Relaxed structures: VSSe

In a sheet of VSSe, every V atom was replaced by W or Re. Each began in the structure of VSSe, and the atoms and the in-plane lattice relaxed within its symmetry.

A sheet of VSSe, spin-polarized, relaxed in PBE (GPAW):
6
Lattice="3.2607 0 0 0 5.6474 0 0 0 16.2938" pbc="T T F"
Se 0 3.817 6.533
S 1.63 1 6.66
V 0 1.897 8.147
V 1.63 4.805 8.147
S 1.63 1 9.634
Se 0 3.817 9.76

A sheet of VSSe, spin-polarized, relaxed in LDA (VASP) (doubtful):
6
Lattice="3.1541 0 0 0 5.4829 0 0 0 16.2938" pbc="T T F"
Se 0 3.705 6.562
S 1.577 0.972 6.678
V 0 1.817 8.147
V 1.577 4.689 8.147
S 1.577 0.972 9.616
Se 0 3.705 9.732

A sheet of WSSe, relaxed in PBE (GPAW):
6
Lattice="3.2518 0 0 0 5.6242 0 0 0 16.3326" pbc="T T F"
Se 0 3.802 6.47
S 1.626 0.997 6.609
W 0 1.898 8.166
W 1.626 4.775 8.166
S 1.626 0.997 9.724
Se 0 3.802 9.863

A sheet of WSSe, relaxed in LDA (VASP):
6
Lattice="3.1922 0 0 0 5.5203 0 0 0 16.3326" pbc="T T F"
Se 0 3.732 6.478
S 1.596 0.978 6.618
W 0 1.866 8.166
W 1.596 4.684 8.166
S 1.596 0.978 9.715
Se 0 3.732 9.854

A sheet of ReSSe, unstable to distortion according to a learned potential, relaxed in PBE (GPAW):
6
Lattice="3.1044 0 0 0 5.8691 0 0 0 16.2929" pbc="T T F"
S 1.552 1.063 6.448
Se 0 3.901 6.649
Re 0 1.776 8.146
Re 1.552 5.276 8.146
Se 0 3.901 9.644
S 1.552 1.063 9.844

A sheet of ReSSe, unstable to distortion according to a learned potential, relaxed in LDA (VASP):
6
Lattice="3.0458 0 0 0 5.767 0 0 0 16.2929" pbc="T T F"
S 1.523 1.045 6.447
Se 0 3.83 6.655
Re 0 1.747 8.146
Re 1.523 5.187 8.146
Se 0 3.83 9.637
S 1.523 1.045 9.846

A sheet of ReSSe, held on the lattice of VSSe, relaxed in PBE (GPAW):
6
Lattice="3.2618 0 0 0 5.6465 0 0 0 16.2938" pbc="T T F"
S 1.631 1.05 6.453
Se 0 3.758 6.636
Re 0 1.673 8.147
Re 1.631 5.047 8.147
Se 0 3.758 9.657
S 1.631 1.05 9.841

A sheet of ReSSe, held on the lattice of VSSe, relaxed in LDA (VASP):
6
Lattice="3.1555 0 0 0 5.4762 0 0 0 16.2938" pbc="T T F"
S 1.578 1.015 6.439
Se 0 3.647 6.605
Re 0 1.64 8.147
Re 1.578 4.877 8.147
Se 0 3.647 9.689
S 1.578 1.015 9.855
